Relaxed structures from a DFT study of interstitial Zn in Si3N4 (P31c)

They can include metastable forms and reference structures, such as a clean host or a free molecule. Learned potentials proposed many of the starting structures, and made any amorphous part.

A periodic cell (N48Si36Zn, charge +2), relaxed in r2SCAN:
85
Lattice="3.8763 -6.7139 5.6197 -7.7525 0 5.6197 -3.8763 -6.7139 -5.6197" pbc="T T T"
N -3.869 -6.712 -3.977
N -2.618 -8.866 -2.573
N -6.324 -6.701 -2.591
N -2.618 -4.615 -2.601
N -1.701 -11.127 -1.284
N -5.023 -9.348 -1.274
N -8.78 -6.392 -1.274
N -1.034 -6.396 -1.283
N -5.557 -4.401 -1.285
N -1.169 -2.613 -1.285
Si -3.564 -8.413 -1.164
N -3.876 -6.72 -1.168
Si -5.502 -6.132 -1.175
Si -2.574 -5.585 -1.164
Si -1.38 -10.004 -0.012
Si -6.197 -9.617 -0.029
Si -7.96 -7.274 -0.029
Si -0.223 -7.237 -0.013
Si -5.227 -3.278 0.002
Si -2.306 -2.89 0.001
N -2.633 -8.834 0.216
N -6.331 -6.735 0.213
N -2.669 -4.58 0.221
N -1.128 -10.763 1.526
N -1.006 -7.077 1.525
N -5.046 -4.112 1.532
N -1.674 -2.315 1.531
Si 0.317 -11.723 1.642
N -5.717 -9.027 1.592
Si -10.338 -7.855 1.635
Si -2.56 -7.847 1.643
Si -5.511 -7.265 1.636
N -8.71 -7.152 1.592
N -3.879 -6.727 1.643
Si -3.569 -5.015 1.639
Si -1.631 -0.584 1.639
N -3.853 -11.205 2.465
N -0.027 -4.494 2.465
N -7.756 -4.449 2.466
Si -4.085 -12.893 2.803
Si -2.287 -10.535 2.809
Si -5.169 -10.176 2.814
Si -0.229 -6.185 2.807
Si -7.988 -6.105 2.815
Si 1.521 -3.867 2.815
Si -6.179 -3.805 2.804
Si -9.12 -3.429 2.809
Si -1.373 -3.449 2.803
N -6.523 -11.263 3.047
Zn -7.758 -8.964 2.957
N -2.691 -8.86 3.019
N -6.369 -6.73 3.046
N 1.424 -6.674 3.019
N -2.643 -4.606 3.028
N -6.546 -2.127 3.029
N -5.025 -9.339 4.336
N -1.033 -6.422 4.335
N -5.585 -4.409 4.347
Si -2.56 -5.603 4.444
Si -7.45 -1.7 4.445
Si -6.442 -12.31 4.456
Si -3.552 -8.412 4.457
N -3.883 -6.717 4.452
Si 2.242 -6.151 4.457
Si -5.505 -6.139 4.456
N -7.756 -8.955 5.091
N -0.002 -8.955 5.318
N -3.877 -2.24 5.253
Si -6.157 -9.622 5.608
Si -0.226 -7.269 5.621
Si -5.23 -3.257 5.592
N -6.543 -11.292 5.835
N -2.633 -8.832 5.841
N -6.336 -6.737 5.835
N 1.418 -6.737 5.841
N -2.667 -4.585 5.833
N -6.513 -2.116 5.832
N -5.626 -9.024 7.145
N -1.04 -7.008 7.151
N -4.959 -3.967 7.214
Si -2.561 -7.835 7.259
Si -5.517 -7.294 7.262
N -3.887 -6.71 7.263
Si -3.537 -5.028 7.255
N -3.877 -6.712 10.072

A periodic cell (N48Si36Zn), relaxed in r2SCAN:
85
Lattice="3.8763 -6.7139 5.6197 -7.7525 0 5.6197 -3.8763 -6.7139 -5.6197" pbc="T T T"
N -3.901 -6.71 -3.982
N -2.735 -8.849 -2.626
N -6.344 -6.696 -2.597
N -2.631 -4.604 -2.598
N -1.687 -11.108 -1.278
N -5.051 -9.33 -1.288
N -8.781 -6.426 -1.288
N -1.026 -6.418 -1.277
N -5.57 -4.405 -1.279
N -1.158 -2.623 -1.28
Si -3.582 -8.415 -1.173
N -3.884 -6.713 -1.168
Si -5.516 -6.138 -1.177
Si -2.563 -5.596 -1.173
Si -1.369 -10.002 0.028
Si -6.17 -9.606 0.001
Si -7.983 -7.256 0.002
Si -0.226 -7.247 0.029
Si -5.225 -3.276 -0.01
Si -2.308 -2.889 -0.011
N -2.627 -8.82 0.203
N -6.336 -6.738 0.212
N -2.667 -4.575 0.207
N -1.177 -10.833 1.542
N -5.438 -9.022 1.478
N -1.042 -6.998 1.542
N -8.853 -6.915 1.48
N -5.03 -4.09 1.522
N -1.702 -2.313 1.521
Si 0.309 -11.731 1.638
Si -10.34 -7.819 1.619
Si -2.563 -7.836 1.639
Si -5.478 -7.282 1.619
N -3.86 -6.7 1.638
Si -3.556 -5.002 1.637
Si -1.649 -0.58 1.637
N -3.884 -11.193 2.502
N -7.75 -4.481 2.501
N -0.002 -4.474 2.501
Si -4.111 -12.88 2.8
Si -2.316 -10.545 2.815
Si -5.237 -10.152 2.797
Si -7.976 -6.173 2.798
Si -0.223 -6.155 2.814
Si -6.176 -3.834 2.8
Si 1.576 -3.823 2.796
Si -9.097 -3.449 2.814
Si -1.348 -3.433 2.799
N -6.48 -11.375 2.994
Zn -7.754 -8.955 3.007
N -2.673 -8.854 3.022
N 1.42 -6.691 3.022
N -6.297 -6.64 2.994
N -2.628 -4.591 3.023
N -6.54 -2.146 3.024
N -5.048 -9.336 4.343
N -1.03 -6.407 4.34
N -5.555 -4.393 4.332
Si -6.432 -12.325 4.448
Si -3.566 -8.417 4.447
Si -5.498 -6.123 4.448
Si 2.245 -6.137 4.447
Si -2.558 -5.588 4.442
Si -7.437 -1.71 4.443
N -3.873 -6.714 4.453
N -0.002 -8.954 5.285
N -7.755 -8.955 5.441
N -3.878 -2.24 5.364
Si -6.165 -9.614 5.648
Si -0.226 -7.27 5.609
Si -5.234 -3.287 5.622
N -6.56 -11.294 5.823
N -2.631 -8.837 5.828
N -6.327 -6.748 5.823
N 1.414 -6.736 5.828
N -2.668 -4.578 5.832
N -6.508 -2.12 5.832
N -1.028 -7.032 7.141
N -5.095 -4.213 7.098
N -5.541 -9.033 7.162
Si -3.569 -5.048 7.238
Si -2.555 -7.853 7.257
Si -5.506 -7.296 7.258
N -3.874 -6.74 7.258
N -3.879 -6.722 10.072

A periodic cell (N48Si36Zn, charge -2), relaxed in r2SCAN:
85
Lattice="3.8763 -6.7139 5.6197 -7.7525 0 5.6197 -3.8763 -6.7139 -5.6197" pbc="T T T"
N -3.918 -6.675 -4.002
N -3.076 -8.788 -2.642
N -6.381 -6.633 -2.611
N -2.638 -4.609 -2.606
N -5.106 -9.321 -1.266
N -1.029 -6.41 -1.283
N -5.598 -4.367 -1.292
N -1.147 -2.653 -1.28
N -1.722 -11.143 -1.218
N -8.778 -6.468 -1.236
Si -5.56 -6.089 -1.187
Si -2.578 -5.588 -1.173
Si -3.678 -8.374 -1.127
N -3.932 -6.658 -1.13
Si -1.387 -9.991 0.015
Si -6.147 -9.616 0.042
Si -7.974 -7.283 0.038
Si -0.226 -7.262 0.015
Si -5.211 -3.266 -0.025
Si -2.299 -2.873 -0.006
N -2.61 -8.765 0.18
N -6.358 -6.68 0.215
N -2.65 -4.557 0.199
N -5.268 -8.934 1.369
N -8.828 -6.98 1.541
N -1.014 -6.983 1.536
N -5.005 -4.07 1.518
N -1.712 -2.29 1.515
Si 0.276 -11.709 1.629
N -1.199 -10.782 1.557
Si -2.553 -7.804 1.638
Si -5.445 -7.253 1.581
N -3.836 -6.642 1.65
Si -3.508 -4.962 1.649
Si -1.664 -0.556 1.648
Si -10.366 -7.837 1.657
N -3.989 -11.109 2.54
N -7.745 -4.478 2.489
N 0.114 -4.436 2.503
Si -4.188 -12.795 2.815
Si -2.399 -10.515 2.803
Si -5.53 -10.017 2.821
Si -7.966 -6.161 2.801
Si -0.17 -6.102 2.796
Si -6.161 -3.834 2.792
Si 1.773 -3.628 2.81
Si -9.108 -3.456 2.81
Si -1.212 -3.378 2.796
N -6.442 -11.629 2.963
Zn -7.779 -9.245 2.958
N -2.655 -8.81 3.024
N -6.306 -6.684 2.991
N 1.437 -6.727 3.024
N -2.548 -4.565 3.003
N -6.517 -2.16 3.039
N -0.997 -6.395 4.322
N -5.546 -4.41 4.302
N -4.993 -9.337 4.414
N -3.846 -6.696 4.441
Si -5.483 -6.142 4.441
Si -2.516 -5.566 4.418
Si -6.442 -12.395 4.463
Si -3.55 -8.412 4.455
Si 2.235 -6.147 4.451
Si -7.428 -1.743 4.463
N 0.009 -8.947 5.27
N -7.757 -8.963 5.385
N -3.871 -2.27 5.439
Si -6.163 -9.62 5.634
Si -0.225 -7.261 5.609
Si -5.219 -3.349 5.648
N -6.569 -11.307 5.814
N -2.601 -8.837 5.832
N -6.325 -6.777 5.803
N 1.404 -6.741 5.833
N -2.606 -4.603 5.834
N -6.496 -2.153 5.852
N -5.087 -4.417 6.993
N -1.02 -7.041 7.147
N -5.588 -9.055 7.174
Si -5.507 -7.314 7.249
N -3.87 -6.83 7.228
Si -3.55 -5.142 7.199
Si -2.533 -7.877 7.264
N -3.9 -6.778 10.105

A periodic cell (N48Si36Zn, charge -4), relaxed in r2SCAN:
85
Lattice="3.8763 -6.7139 5.6197 -7.7525 0 5.6197 -3.8763 -6.7139 -5.6197" pbc="T T T"
N -3.998 -6.68 -4.003
N -3.095 -8.78 -2.647
N -6.428 -6.633 -2.616
N -2.68 -4.614 -2.61
N -5.613 -4.375 -1.314
N -1.163 -2.692 -1.315
N -1.675 -11.145 -1.25
N -5.123 -9.308 -1.249
N -8.763 -6.516 -1.249
N -1.045 -6.411 -1.246
Si -5.589 -6.099 -1.194
Si -2.57 -5.598 -1.187
Si -3.683 -8.365 -1.127
N -3.951 -6.653 -1.133
Si -1.364 -9.996 -0.007
Si -0.208 -7.262 -0.007
Si -5.211 -3.292 -0.031
Si -2.3 -2.885 -0.031
Si -6.14 -9.597 0.102
Si -8.006 -7.256 0.098
N -2.595 -8.779 0.162
N -6.367 -6.664 0.229
N -2.644 -4.556 0.189
N -5.204 -8.889 1.38
N -9.08 -6.799 1.379
N -1.207 -10.79 1.538
N -0.974 -7 1.537
N -4.982 -4.079 1.505
N -1.732 -2.293 1.505
Si 0.268 -11.731 1.618
Si -10.429 -7.825 1.61
Si -2.527 -7.809 1.618
Si -5.421 -7.209 1.607
N -3.77 -6.638 1.617
Si -3.483 -4.959 1.646
Si -1.72 -0.554 1.646
N -3.993 -11.114 2.501
N -7.766 -4.635 2.501
N 0.14 -4.426 2.502
Si -4.261 -12.79 2.799
Si -2.408 -10.522 2.779
Si -5.572 -10.042 2.779
Zn -7.75 -8.958 2.804
Si -7.904 -6.538 2.782
Si -0.14 -6.096 2.778
Si -6.179 -4.028 2.8
Si -9.071 -3.557 2.778
Si 1.858 -3.595 2.778
Si -1.183 -3.36 2.8
N -6.354 -11.741 2.972
N -2.641 -8.815 3.009
N 1.455 -6.747 3.009
N -6.042 -6.363 2.966
N -2.518 -4.558 3.005
N -6.548 -2.27 3.005
N -0.968 -6.393 4.304
N -5.019 -9.329 4.37
Si -3.55 -8.418 4.431
Si 2.252 -6.158 4.431
Si -2.474 -5.554 4.426
N -5.485 -4.351 4.371
Si -7.433 -1.81 4.425
Si -6.424 -12.455 4.495
N -3.773 -6.694 4.485
Si -5.389 -6.069 4.491
N 0.004 -8.962 5.24
N -7.75 -8.963 5.379
Si -6.171 -9.63 5.613
Si -0.232 -7.282 5.589
N -3.872 -2.251 5.564
Si -5.225 -3.327 5.721
N -6.609 -11.305 5.783
N -2.612 -8.874 5.808
N -6.291 -6.805 5.78
N 1.387 -6.742 5.808
N -2.568 -4.6 5.852
N -6.557 -2.203 5.851
N -5.081 -4.491 6.997
N -1.029 -7.088 7.124
N -5.559 -9.097 7.156
Si -5.483 -7.349 7.236
N -3.848 -6.858 7.238
Si -3.517 -5.142 7.229
Si -2.54 -7.948 7.266
N -3.897 -6.828 10.107

A periodic cell (N48Si36Zn, charge -3, atomic moments summing to 0.5 μB), relaxed in r2SCAN:
85
Lattice="3.8763 -6.7139 5.6197 -7.7525 0 5.6197 -3.8763 -6.7139 -5.6197" pbc="T T T"
N -3.958 -6.67 -4.011
N -3.083 -8.768 -2.657
N -6.402 -6.629 -2.614
N -2.67 -4.609 -2.599
N -5.106 -9.309 -1.266
N -8.781 -6.475 -1.262
N -5.614 -4.366 -1.297
N -1.158 -2.675 -1.289
N -1.712 -11.151 -1.215
N -1.053 -6.379 -1.214
Si -5.577 -6.088 -1.189
Si -2.587 -5.578 -1.164
Si -3.673 -8.36 -1.137
N -3.946 -6.649 -1.132
Si -1.383 -9.994 0.015
Si -6.148 -9.595 0.049
Si -7.996 -7.264 0.035
Si -0.217 -7.259 0.019
Si -5.213 -3.278 -0.022
Si -2.306 -2.869 -0.013
N -2.605 -8.766 0.173
N -6.365 -6.678 0.215
N -2.668 -4.539 0.204
N -5.275 -8.915 1.374
N -8.939 -6.9 1.446
N -5.009 -4.078 1.518
N -1.721 -2.288 1.513
Si 0.263 -11.711 1.63
N -1.216 -10.786 1.558
Si -10.401 -7.822 1.62
Si -2.529 -7.802 1.632
Si -5.409 -7.229 1.574
N -0.985 -6.992 1.555
N -3.793 -6.636 1.624
Si -1.689 -0.554 1.647
Si -3.504 -4.951 1.656
N -4.005 -11.104 2.526
N -7.758 -4.593 2.529
N 0.129 -4.425 2.508
Si -4.209 -12.785 2.799
Si -2.419 -10.513 2.797
Si -5.585 -9.989 2.831
Si -7.945 -6.406 2.841
Si -0.151 -6.091 2.797
Si -6.193 -3.917 2.795
Si 1.827 -3.603 2.813
Si -9.083 -3.526 2.806
Si -1.197 -3.368 2.795
N -6.44 -11.644 2.966
Zn -7.785 -9.04 3.008
N -2.653 -8.806 3.019
N 1.448 -6.735 3.019
N -6.154 -6.562 2.967
N -2.535 -4.555 3.008
N -6.544 -2.213 3.021
N -0.98 -6.383 4.322
N -5.516 -4.39 4.324
N -4.991 -9.332 4.421
Si 2.241 -6.154 4.446
Si -2.493 -5.551 4.428
Si -7.438 -1.774 4.448
Si -6.447 -12.407 4.464
Si -3.544 -8.409 4.45
N -3.803 -6.689 4.463
Si -5.434 -6.116 4.452
N 0 -8.948 5.259
N -7.755 -8.965 5.412
N -3.875 -2.255 5.454
Si -6.163 -9.627 5.64
Si -0.231 -7.267 5.604
Si -5.218 -3.337 5.658
N -6.591 -11.307 5.806
N -2.6 -8.847 5.826
N -6.304 -6.794 5.792
N 1.396 -6.747 5.824
N -2.597 -4.588 5.845
N -6.521 -2.176 5.845
N -5.08 -4.418 6.993
N -1.027 -7.054 7.139
N -5.563 -9.085 7.181
Si -5.496 -7.339 7.247
N -3.863 -6.84 7.229
Si -3.548 -5.14 7.208
Si -2.536 -7.903 7.268
N -3.899 -6.801 10.103

A periodic cell (N48Si36Zn, charge -1, atomic moments summing to 0.5 μB), relaxed in r2SCAN:
85
Lattice="3.8763 -6.7139 5.6197 -7.7525 0 5.6197 -3.8763 -6.7139 -5.6197" pbc="T T T"
N -3.916 -6.684 -3.996
N -2.903 -8.803 -2.641
N -6.363 -6.656 -2.607
N -2.637 -4.607 -2.603
N -5.077 -9.321 -1.286
N -8.784 -6.444 -1.265
N -1.027 -6.417 -1.283
N -5.589 -4.381 -1.284
N -1.148 -2.644 -1.277
N -1.708 -11.133 -1.229
Si -3.63 -8.391 -1.155
Si -5.542 -6.106 -1.181
Si -2.571 -5.594 -1.176
N -3.913 -6.683 -1.149
Si -1.384 -9.992 0.028
Si -6.16 -9.614 0.007
Si -7.982 -7.273 0.014
Si -0.225 -7.251 0.022
Si -5.217 -3.268 -0.016
Si -2.3 -2.882 -0.006
N -2.618 -8.782 0.192
N -6.35 -6.707 0.212
N -2.656 -4.569 0.199
N -5.353 -8.983 1.408
N -8.833 -6.966 1.515
N -1.024 -6.979 1.538
N -5.016 -4.081 1.52
N -1.7 -2.305 1.521
Si 0.284 -11.712 1.635
N -1.196 -10.8 1.557
Si -10.363 -7.813 1.629
Si -2.553 -7.813 1.642
Si -5.464 -7.273 1.595
N -3.851 -6.672 1.643
Si -3.531 -4.984 1.637
Si -1.659 -0.57 1.642
N -3.953 -11.137 2.533
N -7.749 -4.48 2.49
N 0.081 -4.445 2.517
Si -4.146 -12.828 2.808
Si -2.368 -10.522 2.814
Si -5.393 -10.074 2.82
Si -7.974 -6.165 2.796
Si -0.187 -6.119 2.807
Si -6.171 -3.831 2.79
Si 1.714 -3.711 2.815
Si -9.103 -3.455 2.815
Si -1.273 -3.419 2.795
N -6.474 -11.502 2.972
Zn -7.754 -9.157 3.041
N -2.657 -8.822 3.027
N -6.312 -6.683 2.991
N 1.429 -6.722 3.027
N -2.58 -4.586 3.005
N -6.527 -2.151 3.03
N -1.01 -6.399 4.332
N -5.552 -4.407 4.307
N -5.007 -9.34 4.396
N -3.86 -6.702 4.445
Si -5.495 -6.139 4.439
Si 2.238 -6.148 4.449
Si -2.534 -5.579 4.428
Si -6.443 -12.359 4.453
Si -3.552 -8.411 4.453
Si -7.432 -1.728 4.452
N 0.007 -8.95 5.284
N -7.757 -8.958 5.407
N -3.876 -2.258 5.391
Si -6.163 -9.617 5.647
Si -0.226 -7.264 5.611
Si -5.231 -3.32 5.622
N -6.569 -11.301 5.819
N -2.61 -8.831 5.832
N -6.323 -6.766 5.812
N 1.409 -6.742 5.831
N -2.642 -4.591 5.829
N -6.5 -2.132 5.841
N -5.105 -4.328 7.026
N -1.024 -7.03 7.147
N -5.564 -9.048 7.172
N -3.875 -6.789 7.241
Si -3.57 -5.101 7.209
Si -2.541 -7.861 7.261
Si -5.51 -7.31 7.256
N -3.89 -6.753 10.088

A periodic cell (N48Si36Zn, charge +1, atomic moments summing to 0.7 μB), relaxed in r2SCAN:
85
Lattice="3.8763 -6.7139 5.6197 -7.7525 0 5.6197 -3.8763 -6.7139 -5.6197" pbc="T T T"
N -3.888 -6.715 -3.979
N -2.658 -8.86 -2.601
N -6.33 -6.703 -2.593
N -2.621 -4.609 -2.599
N -1.691 -11.113 -1.285
N -5.037 -9.339 -1.29
N -8.781 -6.408 -1.29
N -1.027 -6.413 -1.285
N -5.56 -4.406 -1.282
N -1.162 -2.614 -1.282
Si -3.57 -8.42 -1.174
N -3.876 -6.721 -1.169
Si -5.507 -6.139 -1.175
Si -2.567 -5.593 -1.17
Si -1.381 -10.008 0.016
Si -6.178 -9.608 -0.013
Si -7.977 -7.261 -0.013
Si -0.226 -7.233 0.016
Si -5.226 -3.276 -0.008
Si -2.308 -2.89 -0.008
N -2.631 -8.829 0.211
N -6.335 -6.736 0.212
N -2.666 -4.579 0.212
N -1.149 -10.801 1.537
N -5.533 -9.027 1.516
N -8.803 -6.994 1.516
N -1.028 -7.038 1.537
N -5.039 -4.098 1.523
N -1.69 -2.316 1.523
Si 0.317 -11.733 1.641
Si -10.333 -7.834 1.623
Si -2.568 -7.842 1.641
Si -5.495 -7.281 1.622
N -3.872 -6.709 1.641
Si -3.564 -5.007 1.636
Si -1.64 -0.585 1.636
N -3.863 -11.206 2.483
N -7.751 -4.458 2.482
N -0.022 -4.485 2.482
Si -4.092 -12.892 2.799
Si -2.3 -10.544 2.814
Si -5.192 -10.165 2.794
Si -0.23 -6.17 2.814
Si -7.987 -6.129 2.794
Si 1.543 -3.855 2.794
Si -6.176 -3.813 2.799
Si -9.106 -3.435 2.814
Si -1.368 -3.444 2.799
N -6.51 -11.301 3.018
N -2.682 -8.859 3.021
N -6.345 -6.702 3.018
N 1.42 -6.681 3.02
N -2.642 -4.6 3.027
N -6.54 -2.132 3.027
Zn -7.755 -8.955 3.127
N -5.042 -9.337 4.335
N -1.037 -6.415 4.338
N -5.571 -4.402 4.33
Si -6.434 -12.312 4.446
Si -5.508 -6.132 4.446
Si 2.246 -6.142 4.45
Si -2.565 -5.595 4.445
Si -7.44 -1.701 4.445
Si -3.562 -8.414 4.45
N -3.884 -6.716 4.451
N -7.755 -8.954 5.279
N -0.002 -8.954 5.297
N -3.878 -2.24 5.324
Si -6.153 -9.622 5.636
Si -0.225 -7.269 5.612
Si -5.234 -3.279 5.607
N -6.549 -11.294 5.83
N -2.634 -8.835 5.832
N -6.332 -6.739 5.83
N 1.417 -6.734 5.832
N -2.667 -4.579 5.832
N -6.509 -2.12 5.832
N -1.031 -7.02 7.143
N -5.052 -4.129 7.135
N -5.582 -9.024 7.157
Si -3.56 -5.034 7.242
Si -2.555 -7.843 7.256
Si -5.508 -7.288 7.261
N -3.876 -6.725 7.261
N -3.876 -6.713 10.07

A periodic cell (N48Si36Zn, charge +1, atomic moments summing to 0.7 μB), relaxed in r2SCAN:
85
Lattice="3.8763 -6.7139 5.6197 -7.7525 0 5.6197 -3.8763 -6.7139 -5.6197" pbc="T T T"
N -3.855 -6.721 -3.98
N -2.656 -8.866 -2.598
N -6.342 -6.74 -2.599
N -2.623 -4.613 -2.595
N -1.661 -11.13 -1.283
N -5.026 -9.353 -1.289
N -8.757 -6.416 -1.281
N -1.016 -6.425 -1.277
N -5.554 -4.418 -1.292
N -1.145 -2.637 -1.284
Si -3.542 -8.429 -1.173
N -3.869 -6.731 -1.174
Si -5.493 -6.146 -1.173
Si -2.546 -5.61 -1.177
Si -1.331 -10 -0.007
Si -6.133 -9.637 0.02
Si -0.203 -7.28 -0.005
Si -7.96 -7.239 0.025
Si -5.219 -3.296 -0.01
Si -2.287 -2.912 -0.013
N -2.618 -8.848 0.212
N -6.313 -6.748 0.213
N -2.652 -4.597 0.21
N -1.142 -10.82 1.526
N -5.563 -9.037 1.538
N -8.762 -7.045 1.543
N -1.01 -7.038 1.526
N -5.04 -4.151 1.511
N -1.645 -2.326 1.522
Si 0.332 -11.732 1.635
Si -10.299 -7.853 1.641
Si -2.539 -7.853 1.634
Si -5.49 -7.302 1.643
N -3.859 -6.738 1.635
Si -3.544 -5.046 1.625
Si -1.596 -0.577 1.614
N -3.854 -11.176 2.481
N -7.753 -4.496 2.49
N 0.049 -4.509 2.48
Si -4.102 -12.837 2.792
Si -2.278 -10.533 2.8
Si -5.214 -10.159 2.816
Si -7.96 -6.18 2.82
Si -0.195 -6.193 2.799
Si -6.185 -3.859 2.794
Si 1.605 -3.836 2.813
Si -9.099 -3.456 2.802
Si -1.28 -3.478 2.79
N -6.477 -11.337 3.018
N -2.642 -8.854 3.026
N -6.312 -6.7 3.024
N 1.444 -6.719 3.024
N -2.595 -4.612 3.006
N -6.528 -2.155 3.014
Zn -3.772 -2.166 3.127
N -5.018 -9.345 4.34
N -1.006 -6.42 4.333
N -5.548 -4.411 4.334
Si -6.426 -12.318 4.45
Si -3.547 -8.427 4.443
N -3.854 -6.725 4.449
Si -5.486 -6.153 4.449
Si 2.265 -6.149 4.44
Si -2.537 -5.61 4.438
Si -7.429 -1.717 4.444
N -7.734 -8.966 5.299
N 0.013 -8.968 5.329
N -3.855 -2.245 5.292
Si -6.164 -9.617 5.614
Si -0.206 -7.273 5.607
Si -5.237 -3.302 5.629
N -6.523 -11.307 5.832
N -2.615 -8.844 5.829
N -6.314 -6.745 5.831
N 1.438 -6.746 5.829
N -2.651 -4.595 5.825
N -6.488 -2.122 5.827
N -5.548 -9.044 7.145
N -1.031 -7.006 7.14
Si -2.566 -7.847 7.243
N -4.999 -4.09 7.154
Si -5.496 -7.312 7.253
N -3.869 -6.724 7.257
Si -3.54 -5.03 7.257
N -3.858 -6.732 10.069

A periodic cell (N48Si36Zn, charge -1, atomic moments summing to 0.5 μB), relaxed in r2SCAN:
85
Lattice="3.8763 -6.7139 5.6197 -7.7525 0 5.6197 -3.8763 -6.7139 -5.6197" pbc="T T T"
N -3.924 -6.68 -4.004
N -2.931 -8.791 -2.646
N -6.352 -6.689 -2.594
N -2.645 -4.6 -2.6
N -5.081 -9.32 -1.265
N -8.793 -6.426 -1.291
N -1.03 -6.413 -1.269
N -5.594 -4.394 -1.278
N -1.151 -2.638 -1.284
N -1.721 -11.147 -1.216
Si -3.632 -8.387 -1.156
Si -5.536 -6.121 -1.17
Si -2.569 -5.589 -1.174
N -3.909 -6.68 -1.14
Si -1.389 -10.004 0.029
Si -6.18 -9.613 0.013
Si -7.999 -7.263 0.008
Si -0.216 -7.254 0.02
Si -5.219 -3.277 -0.012
Si -2.298 -2.888 -0.008
N -2.631 -8.798 0.197
N -6.351 -6.73 0.216
N -2.656 -4.57 0.206
N -5.442 -9.012 1.478
N -1.016 -6.986 1.541
N -8.876 -6.92 1.476
N -5.016 -4.086 1.52
N -1.701 -2.313 1.523
Si 0.293 -11.716 1.634
N -1.184 -10.804 1.559
Si -10.375 -7.808 1.619
Si -2.543 -7.819 1.637
Si -5.471 -7.275 1.62
N -3.848 -6.692 1.637
Si -3.534 -4.994 1.64
Si -1.652 -0.583 1.642
N -3.904 -11.183 2.511
N -7.758 -4.515 2.502
N 0.092 -4.441 2.526
Si -4.116 -12.875 2.8
Si -2.333 -10.53 2.817
Si -5.265 -10.132 2.804
Si -7.957 -6.234 2.804
Si -0.177 -6.116 2.805
Si -6.183 -3.862 2.79
Si 1.742 -3.7 2.816
Si -9.093 -3.468 2.81
Si -1.266 -3.418 2.804
N -6.514 -11.358 2.988
Zn -7.897 -8.997 3.042
N -2.669 -8.837 3.021
N 1.435 -6.728 3.027
N -6.246 -6.587 2.983
N -2.574 -4.591 3.006
N -6.534 -2.168 3.021
N -1.003 -6.404 4.33
N -5.548 -4.388 4.316
Si -6.45 -12.321 4.44
N -5.035 -9.335 4.354
Si -3.56 -8.406 4.448
Si -2.522 -5.58 4.429
Si -7.433 -1.723 4.44
N -3.847 -6.7 4.456
Si 2.239 -6.152 4.452
Si -5.474 -6.109 4.453
N 0.003 -8.96 5.282
N -7.766 -8.965 5.421
N -3.89 -2.25 5.39
Si -6.171 -9.611 5.644
Si -0.221 -7.275 5.603
Si -5.242 -3.312 5.629
N -6.561 -11.293 5.821
N -2.622 -8.842 5.825
N -6.31 -6.781 5.806
N 1.411 -6.757 5.835
N -2.627 -4.593 5.832
N -6.511 -2.128 5.835
N -5.114 -4.359 7
N -1.024 -7.04 7.142
N -5.543 -9.049 7.159
Si -3.572 -5.082 7.205
Si -2.545 -7.874 7.26
Si -5.496 -7.307 7.257
N -3.855 -6.774 7.259
N -3.878 -6.737 10.068

A periodic cell (N48Si36Zn, charge -3, atomic moments summing to 0.5 μB), relaxed in r2SCAN:
85
Lattice="3.8763 -6.7139 5.6197 -7.7525 0 5.6197 -3.8763 -6.7139 -5.6197" pbc="T T T"
N -4.04 -6.783 -4.162
Si -3.379 -5.165 -3.898
N -2.767 -8.906 -2.661
N -6.357 -6.738 -2.634
N -2.858 -4.216 -2.463
Si -2.488 -5.655 -1.422
N -1.688 -11.124 -1.302
N -5.068 -9.36 -1.305
N -8.775 -6.395 -1.303
N -5.631 -4.45 -1.29
N -1.193 -2.543 -1.289
Si -3.582 -8.435 -1.219
N -3.887 -6.744 -1.215
Si -5.518 -6.197 -1.207
N -0.854 -6.265 -1.128
Si -2.353 -2.962 -0.068
Si -1.335 -10.036 0.023
Si -6.219 -9.576 -0.025
Si -0.173 -7.231 0.037
Si -5.252 -3.328 -0.027
N -2.689 -4.64 0.139
N -2.628 -8.862 0.177
Si -8.107 -7.225 0.195
N -6.302 -6.826 0.161
N -1.133 -10.869 1.514
N -5.526 -9.036 1.508
N -5.049 -4.125 1.511
N -1.798 -2.369 1.497
Si -2.55 -7.875 1.604
Si -10.287 -7.719 1.592
Si -5.489 -7.267 1.603
N -0.998 -7.097 1.567
N -3.841 -6.745 1.609
Si -3.55 -5.042 1.563
Si -1.712 -0.63 1.574
N -3.87 -11.22 2.449
N -9.802 -6.271 2.453
N -0.041 -4.527 2.485
N -7.801 -4.434 2.506
Si -8.063 -6.191 2.718
Si -4.103 -12.909 2.804
Si -2.276 -10.585 2.765
Si -5.195 -10.176 2.775
Zn -7.923 -8.675 2.796
Si -0.226 -6.205 2.814
Si -6.212 -3.864 2.8
Si 1.52 -3.856 2.781
Si -1.382 -3.456 2.771
Si -9.159 -3.389 2.828
N -6.512 -11.303 2.994
N -2.676 -8.886 2.999
N 1.431 -6.698 3.006
N -6.237 -6.566 2.969
N -2.652 -4.629 2.991
N -6.531 -2.148 3.023
N -5.04 -9.348 4.313
N -1.055 -6.432 4.327
N -5.543 -4.396 4.332
Si -6.419 -12.316 4.44
Si -3.56 -8.433 4.424
N -3.862 -6.732 4.449
Si 2.251 -6.154 4.445
Si -5.492 -6.118 4.425
Si -2.573 -5.595 4.42
Si -7.441 -1.718 4.455
N -7.74 -8.953 5.322
N -0.05 -8.984 5.277
N -3.921 -2.242 5.354
Si -6.163 -9.627 5.626
Si -0.263 -7.307 5.59
Si -5.279 -3.273 5.617
N -6.53 -11.297 5.814
N -2.644 -8.855 5.818
N -6.27 -6.753 5.827
N 1.347 -6.751 5.78
N -2.676 -4.578 5.81
N -6.625 -2.242 5.848
N -5.52 -9.005 7.115
N -1.043 -7.044 7.13
N -5.077 -4.178 7.126
Si -5.477 -7.294 7.246
N -3.85 -6.729 7.248
Si -3.563 -5.033 7.231
Si -2.559 -7.872 7.254
N -3.866 -6.717 10.016
